Relaxed structures: KNaSrCaBr6

In KNaSrCaBr6, every Br atom was replaced by Cl or I. Each began in the structure of KNaSrCaBr6, and the atoms and the lattice relaxed within its symmetry.

KNaSrCaBr6 (R3), relaxed in HSE06 (VASP):
{"group": "R3", "cell": {"a": 7.766, "c": 20.399}, "sites": [["Br", "9b", 0.0043, 0.3611, 0.5538], ["Br", "9b", 0.0301, 0.6258, 0.0536], ["Ca", "3a", 0, 0, 0.2923], ["K", "3a", 0, 0, 0.0029], ["Na", "3a", 0, 0, 0.4918], ["Sr", "3a", 0, 0, 0.7961]]}

KNaSrCaCl6 (R3), relaxed in PBEsol (GPAW):
{"group": "R3", "cell": {"a": 7.286, "c": 18.859}, "sites": [["Ca", "3a", 0, 0, 0.7095], ["Cl", "9b", 0.0294, 0.3399, 0.7796], ["Cl", "9b", 0.0746, 0.707, 0.28], ["K", "3a", 0, 0, 0.9945], ["Na", "3a", 0, 0, 0.5058], ["Sr", "3a", 0, 0, 0.2058]]}

KNaSrCaCl6 (R3), relaxed in r2SCAN (VASP):
{"group": "R3", "cell": {"a": 7.339, "c": 19.073}, "sites": [["Ca", "3a", 0, 0, 0.2908], ["Cl", "9b", 0.0052, 0.3589, 0.5537], ["Cl", "9b", 0.0339, 0.6266, 0.0536], ["K", "3a", 0, 0, 0.005], ["Na", "3a", 0, 0, 0.4927], ["Sr", "3a", 0, 0, 0.7948]]}

KNaSrCaI6 (R3), relaxed in r2SCAN (VASP):
{"group": "R3", "cell": {"a": 8.306, "c": 22.055}, "sites": [["Ca", "3a", 0, 0, 0.705], ["I", "9b", 0.0201, 0.3346, 0.7789], ["I", "9b", 0.0602, 0.7016, 0.2791], ["K", "3a", 0, 0, 0.0033], ["Na", "3a", 0, 0, 0.511], ["Sr", "3a", 0, 0, 0.2012]]}

KNaSrCaCl6 (R3), held on the lattice of KNaSrCaBr6, relaxed in HSE06 (VASP):
{"group": "R3", "cell": {"a": 7.767, "c": 20.397}, "sites": [["Ca", "3a", 0, 0, 0.707], ["Cl", "9b", 0.0689, 0.3381, 0.778], ["Cl", "9b", 0.092, 0.7278, 0.2785], ["K", "3a", 0, 0, 0.9952], ["Na", "3a", 0, 0, 0.5201], ["Sr", "3a", 0, 0, 0.2026]]}

KNaSrCaCl6 (R3), held on the lattice of KNaSrCaBr6, relaxed in PBEsol (GPAW):
{"group": "R3", "cell": {"a": 7.681, "c": 19.976}, "sites": [["Ca", "3a", 0, 0, 0.7069], ["Cl", "9b", 0.0662, 0.339, 0.7784], ["Cl", "9b", 0.0907, 0.7255, 0.279], ["K", "3a", 0, 0, 0.9952], ["Na", "3a", 0, 0, 0.5167], ["Sr", "3a", 0, 0, 0.2035]]}

KNaSrCaCl6 (R3), held on the lattice of KNaSrCaBr6, relaxed in r2SCAN (VASP):
{"group": "R3", "cell": {"a": 7.728, "c": 20.252}, "sites": [["Ca", "3a", 0, 0, 0.7069], ["Cl", "9b", 0.0614, 0.338, 0.7785], ["Cl", "9b", 0.0894, 0.7241, 0.2788], ["K", "3a", 0, 0, 0.9951], ["Na", "3a", 0, 0, 0.5176], ["Sr", "3a", 0, 0, 0.2031]]}
